Sr4TaVN2O6 (Amm2)

This crystal was modelled from Sr2TaNO3 (Cmcm) by replacing 50% of the Ta by Sb in an ordered pattern, then replacing Sb by V.

Method
The geometry is from HSE06 (VASP, 520 eV cutoff) under symmetry constraints. Single-point runs followed with the hybrid DD-PBE0 (VASP). Values from r2SCAN (VASP) follow a separate relaxation.

Computing times, on virtual CPUs of a shared Intel Xeon server
Method | k-points | One run
HSE06 (VASP) | 2×2×2 | 6.7 min on 8 CPUs
r2SCAN (VASP) | 5×5×5 | 5.2 min on 2 CPUs
DD-PBE0 (VASP) | 3×3×3 | 8.5 min on 16 CPUs
HSE06+BSE (VASP) | 5×5×5 | 31 min on 16 CPUs
One run is the wall time to compute the 14-atom cell from scratch, at fixed geometry with those k-points, plus any analysis of its bands, orbitals and charges, which differs between methods. One run of DD-PBE0 (VASP) leaves out the run for its permittivity. Semilocal runs correct the energies, forces and stresses of HSE06 (VASP) for a coarse k-mesh, and a single run's time leaves them out. The time of a method with +BSE in its name includes its semilocal bands and screening, but not the run whose gap it borrows.

Optical values are for the mean permittivity over polarisations, from direct transitions, broadened by 0.1 eV or more, and lack excitons, local fields and phonons. They have a k-mesh of their own (8×8×8), which can leave them a few per cent off. For HSE06 they come from its own bands, often on a coarser mesh. The onset of absorption is not the band gap. In tests on known crystals, it was typically 23% too low in PBEsol and 8% too low in r2SCAN, but 9% too high with the hybrid HSE06. For DD-PBE0 they come from the transitions of r2SCAN, all moved by the difference between the direct gaps, which can jump by a few tenths of an eV where that gap changes its k-point or its bands. In tests on transparent crystals, the index at 589 nm was typically 11% too high in PBEsol and 6% too high in r2SCAN, and 3 or 4% off with the hybrid HSE06. DD-PBE0 is a dielectric-dependent global hybrid on PBE, whose share of exact exchange is 1/ε∞. By the cell's electronic permittivity in PBEsol, 1/ε∞ is 16.9%. The HSE06 k-mesh is coarse, which can put its gap about 0.1 eV off.

Structure
The crystal is orthorhombic (Amm2). Its primitive cell in fractional coordinates:
a, b, c = 6.851, 6.851, 5.584 Å; α, β, γ = 90°, 90°, 48.93°
N 0.4902 0.5098 0.0105
N 0.4902 0.5098 0.4895
O 0.992 0.008 0.9966
O 0.992 0.008 0.5034
O 0.3862 0.9218 0.25
O 0.5806 0.0978 0.75
O 0.9022 0.4194 0.75
O 0.0782 0.6138 0.25
Sr 0.9239 0.3693 0.25
Sr 0.1018 0.6132 0.75
Sr 0.3868 0.8982 0.75
Sr 0.6307 0.0761 0.25
V 0.2967 0.7033 0.25
Ta 0.7485 0.2515 0.75

Ta has 2 N at 2.07 and 4 O at 1.95 to 2.01 Å; V has 2 N at 1.73 and 2 O at 1.95 Å.

Properties
Property | Method and value
Band gap (eV) | HSE06 gives 2.42, r2SCAN gives 1.44, DD-PBE0 gives 2.55
Formation energy (eV/atom) | HSE06 gives −2.524, r2SCAN gives −2.712
Volume per atom (Å³) | HSE06 gives 14.11, r2SCAN gives 14.16
Onset of strong absorption (10 per μm), in eV | HSE06 gives 3.68, r2SCAN gives 2.68
Reflectance at 589 nm (%) | HSE06 gives 16.3, r2SCAN gives 19.8, DD-PBE0 gives 17.2
Refractive index at 589 nm | HSE06 gives 2.36, r2SCAN gives 2.59, DD-PBE0 gives 2.42

In HSE06 the valence edge is mainly N p and O p; the conduction edge is mainly V d and Ta d. Excitons were added by the Bethe-Salpeter equation (HSE06+BSE, in VASP), on r2SCAN bands moved rigidly to the gap of HSE06. In tests, such excitons' binding energies lay 10 to 90% above those of published calculations. The ions are held still. In a polar crystal their screening weakens the real binding, at times severalfold if it is well under 1 eV. HSE06's gap is often 1 to 3 eV too narrow in a wide-gap crystal, and about 1 eV in a thin film, which puts the excitons too low by as much, and an index up to 15% too high. In HSE06+BSE, the lowest direct exciton's binding energy is 0.52 eV and the lowest bright exciton's energy is 1.92 eV. The binding energy counts from the smallest direct gap, and that exciton is bright.